Relaxed structures: Ag2Cu3Al2

Films of Ag2Cu3Al2 with (001) faces were cut to different thicknesses. Each has the bulk's composition, and bare surfaces. Indices refer to the conventional cell of the ordered crystal (C2/m). The in-plane lattice was held at the bulk's, and all atoms relaxed.

Ag2Cu3Al2 (C2/m), relaxed in PBEsol (GPAW):
{"group": "C2/m", "cell": {"a": 9.192, "b": 3.074, "c": 6.875, "beta": 94.83}, "sites": [["Ag", "4i", 0.133, 0, 0.4119], ["Al", "4i", 0.0925, 0.5, 0.7416], ["Cu", "2a", 0, 0, 0], ["Cu", "4i", 0.2027, 0.5, 0.1181]]}

The (001) surface of Ag2Cu3Al2 (C2/m), 6.9 Å film, relaxed in r2SCAN (VASP):
7
Lattice="3.0125 0 0 -1.5063 4.6402 0 0 0 18.7156" pbc="T T F"
Ag 0 1.482 6.597
Al 0 4.135 7.538
Cu 1.506 2.389 8.539
Cu 0 0.562 9.358
Cu 0 3.375 10.177
Al 1.506 1.629 11.178
Ag 1.506 4.283 12.119

The (001) surface of Ag2Cu3Al2 (C2/m), 6.9 Å film, relaxed in PBEsol (GPAW):
7
Lattice="3.0738 0 0 -1.5369 4.5966 0 0 0 18.7156" pbc="T T F"
Ag 0 1.482 6.639
Al 0 4.107 7.534
Cu 1.537 2.373 8.546
Cu 0 0.557 9.358
Cu 0 3.337 10.169
Al 1.537 1.604 11.181
Ag 1.537 4.228 12.076

The (001) surface of Ag2Cu3Al2 (C2/m), 13.8 Å film, relaxed in r2SCAN (VASP):
14
Lattice="3.0125 0 0 -1.5063 4.6402 0 0 0 25.6404" pbc="T T F"
Ag 0 1.489 6.543
Al 0 4.161 7.516
Cu 1.506 2.376 8.485
Cu 0 0.57 9.385
Cu 0 3.384 10.121
Al 1.506 1.604 11.125
Ag 1.506 4.212 12.182
Ag 0 2.115 13.459
Al 1.506 0.083 14.515
Cu 1.506 2.943 15.52
Cu 0 1.116 16.256
Cu 0 3.951 17.155
Al 1.506 2.166 18.124
Ag 0 0.197 19.098

The (001) surface of Ag2Cu3Al2 (C2/m), 13.8 Å film, relaxed in PBEsol (GPAW):
14
Lattice="3.0738 0 0 -1.5369 4.5966 0 0 0 25.6404" pbc="T T F"
Ag 0 1.48 6.655
Al 0 4.119 7.563
Cu 1.537 2.365 8.557
Cu 0 0.559 9.422
Cu 0 3.349 10.175
Al 1.537 1.562 11.172
Ag 1.537 4.158 12.197
Ag 0 2.109 13.444
Al 1.537 0.108 14.468
Cu 1.537 2.918 15.465
Cu 0 1.111 16.218
Cu 0 3.902 17.084
Al 1.537 2.148 18.077
Ag 0 0.191 18.985

The (001) surface of Ag2Cu3Al2 (C2/m), 20.8 Å film, relaxed in r2SCAN (VASP):
21
Lattice="3.0125 0 0 -1.5063 4.6402 0 0 0 32.5653" pbc="T T F"
Ag 0 1.496 6.491
Al 0 4.174 7.472
Cu 1.506 2.39 8.431
Cu 0 0.586 9.333
Cu 0 3.406 10.076
Al 1.506 1.622 11.068
Ag 1.506 4.236 12.146
Ag 0 2.139 13.402
Al 1.506 0.114 14.488
Cu 1.506 2.936 15.465
Cu 0 1.124 16.283
Cu 0 3.953 17.101
Al 1.506 2.134 18.077
Ag 0 0.11 19.163
Ag 0 2.653 20.42
Al 1.506 0.627 21.497
Cu 1.506 3.483 22.489
Cu 0 1.662 23.233
Cu 0 4.499 24.134
Al 1.506 2.714 25.093
Ag 0 0.753 26.074

The (001) surface of Ag2Cu3Al2 (C2/m), 20.8 Å film, relaxed in PBEsol (GPAW):
21
Lattice="3.0738 0 0 -1.5369 4.5966 0 0 0 32.5653" pbc="T T F"
Ag 0 1.499 6.685
Al 0 4.144 7.605
Cu 1.537 2.383 8.584
Cu 0 0.584 9.463
Cu 0 3.372 10.205
Al 1.537 1.587 11.203
Ag 1.537 4.181 12.233
Ag 0 2.128 13.464
Al 1.537 0.129 14.5
Cu 1.537 2.913 15.479
Cu 0 1.114 16.283
Cu 0 3.911 17.086
Al 1.537 2.099 18.065
Ag 0 0.1 19.101
Ag 0 2.643 20.332
Al 1.537 0.64 21.362
Cu 1.537 3.453 22.36
Cu 0 1.643 23.102
Cu 0 4.441 23.981
Al 1.537 2.68 24.961
Ag 0 0.728 25.88
